Relaxed structures: Sm2O2Te

Films of Sm2O2Te with (101) faces were cut to different thicknesses. Each has the bulk's composition, and bare surfaces. The in-plane lattice was held at the bulk's, and all atoms relaxed.

The (101) surface of Sm2O2Te (I4/mmm), 3.8 Å film, spin-polarized, relaxed in PBEsol (VASP):
5
Lattice="6.9192 0 0 -1.1278 3.7863 0 0 0 15.5533" pbc="T T F"
O 2 0.596 6.757
Sm 0.455 2.197 6.945
Te 4.664 3.45 7.777
Sm 3.081 0.918 8.608
O 1.535 2.518 8.796

The (101) surface of Sm2O2Te (I4/mmm), 7.5 Å film, spin-polarized, relaxed in PBEsol (VASP):
10
Lattice="6.9192 0 0 -1.1278 3.7863 0 0 0 19.3246" pbc="T T F"
O 1.905 0.568 6.729
Sm 0.386 2.176 6.729
Te 4.556 3.418 7.83
O 1.118 2.394 8.733
Sm 2.77 0.825 8.843
Sm -0.362 1.953 10.482
O 1.29 0.384 10.592
Te 3.644 3.146 11.495
Sm 2.022 0.602 12.596
O 0.503 2.211 12.595
